Relaxed structures: ThSF2

In ThSF2, every S atom was replaced by O, Se or Te. Each began in the structure of ThSF2, and the atoms and the lattice relaxed within its symmetry.

ThSF2 (Pmmn), relaxed in r2SCAN (VASP):
{"group": "Pmmn", "origin": 2, "cell": {"a": 4.117, "b": 5.261, "c": 5.996}, "sites": [["F", "4e", 0.25, 0.5157, 0.1076], ["S", "2b", 0.25, 0.75, 0.5699], ["Th", "2a", 0.25, 0.25, 0.7717]]}

ThSF2 (Pmmn), relaxed in PBEsol (VASP):
{"group": "Pmmn", "origin": 2, "cell": {"a": 4.074, "b": 5.208, "c": 5.966}, "sites": [["F", "4e", 0.25, 0.5144, 0.1092], ["S", "2b", 0.25, 0.75, 0.569], ["Th", "2a", 0.25, 0.25, 0.771]]}

ThSF2 (Pmmn), relaxed in SCAN (VASP):
{"group": "Pmmn", "origin": 2, "cell": {"a": 4.102, "b": 5.247, "c": 5.984}, "sites": [["F", "4e", 0.25, 0.5157, 0.1081], ["S", "2b", 0.25, 0.75, 0.5705], ["Th", "2a", 0.25, 0.25, 0.7715]]}

ThOF2 (Pmmn), unstable to distortion according to a learned potential, relaxed in r2SCAN (VASP):
{"group": "Pmmn", "origin": 2, "cell": {"a": 3.915, "b": 4.706, "c": 5.488}, "sites": [["F", "4e", 0.25, 0.0022, 0.1263], ["O", "2b", 0.25, 0.75, 0.5498], ["Th", "2a", 0.25, 0.25, 0.7212]]}

ThOF2 (Pmmn), unstable to distortion according to a learned potential, relaxed in PBEsol (VASP):
{"group": "Pmmn", "origin": 2, "cell": {"a": 3.885, "b": 4.68, "c": 5.46}, "sites": [["F", "4e", 0.25, 0.0026, 0.1267], ["O", "2b", 0.25, 0.75, 0.5496], ["Th", "2a", 0.25, 0.25, 0.7209]]}

ThOF2 (Pmmn), unstable to distortion according to a learned potential, relaxed in SCAN (VASP):
{"group": "Pmmn", "origin": 2, "cell": {"a": 3.912, "b": 4.688, "c": 5.467}, "sites": [["F", "4e", 0.25, 0.0023, 0.1262], ["O", "2b", 0.25, 0.75, 0.551], ["Th", "2a", 0.25, 0.25, 0.7215]]}

ThSeF2 (Pmmn), relaxed in r2SCAN (VASP):
{"group": "Pmmn", "origin": 2, "cell": {"a": 4.157, "b": 5.463, "c": 6.114}, "sites": [["F", "4e", 0.25, 0.523, 0.1031], ["Se", "2b", 0.25, 0.75, 0.5745], ["Th", "2a", 0.25, 0.25, 0.7843]]}

ThSeF2 (Pmmn), relaxed in PBEsol (VASP):
{"group": "Pmmn", "origin": 2, "cell": {"a": 4.111, "b": 5.406, "c": 6.091}, "sites": [["F", "4e", 0.25, 0.5216, 0.1048], ["Se", "2b", 0.25, 0.75, 0.5735], ["Th", "2a", 0.25, 0.25, 0.7839]]}

ThSeF2 (Pmmn), relaxed in SCAN (VASP):
{"group": "Pmmn", "origin": 2, "cell": {"a": 4.141, "b": 5.447, "c": 6.102}, "sites": [["F", "4e", 0.25, 0.523, 0.1036], ["Se", "2b", 0.25, 0.75, 0.575], ["Th", "2a", 0.25, 0.25, 0.7841]]}

ThTeF2 (Pmmn), relaxed in r2SCAN (VASP):
{"group": "Pmmn", "origin": 2, "cell": {"a": 4.21, "b": 5.833, "c": 6.351}, "sites": [["F", "4e", 0.25, 0.5366, 0.0949], ["Te", "2b", 0.25, 0.75, 0.5793], ["Th", "2a", 0.25, 0.25, 0.8084]]}

ThTeF2 (Pmmn), relaxed in PBEsol (VASP):
{"group": "Pmmn", "origin": 2, "cell": {"a": 4.159, "b": 5.761, "c": 6.326}, "sites": [["F", "4e", 0.25, 0.5348, 0.097], ["Te", "2b", 0.25, 0.75, 0.5781], ["Th", "2a", 0.25, 0.25, 0.808]]}

ThTeF2 (Pmmn), relaxed in SCAN (VASP):
{"group": "Pmmn", "origin": 2, "cell": {"a": 4.191, "b": 5.803, "c": 6.355}, "sites": [["F", "4e", 0.25, 0.5361, 0.0955], ["Te", "2b", 0.25, 0.75, 0.5787], ["Th", "2a", 0.25, 0.25, 0.8081]]}

ThSeF2 (Pmmn), held on the lattice of ThSF2, relaxed in r2SCAN (VASP):
{"group": "Pmmn", "origin": 2, "cell": {"a": 4.117, "b": 5.262, "c": 5.996}, "sites": [["F", "4e", 0.25, 0.5174, 0.1074], ["Se", "2b", 0.25, 0.75, 0.5757], ["Th", "2a", 0.25, 0.25, 0.7823]]}

ThSeF2 (Pmmn), held on the lattice of ThSF2, relaxed in PBEsol (VASP):
{"group": "Pmmn", "origin": 2, "cell": {"a": 4.074, "b": 5.208, "c": 5.966}, "sites": [["F", "4e", 0.25, 0.5158, 0.1091], ["Se", "2b", 0.25, 0.75, 0.5746], ["Th", "2a", 0.25, 0.25, 0.7821]]}

ThSeF2 (Pmmn), held on the lattice of ThSF2, relaxed in SCAN (VASP):
{"group": "Pmmn", "origin": 2, "cell": {"a": 4.102, "b": 5.247, "c": 5.983}, "sites": [["F", "4e", 0.25, 0.5172, 0.108], ["Se", "2b", 0.25, 0.75, 0.5759], ["Th", "2a", 0.25, 0.25, 0.7821]]}
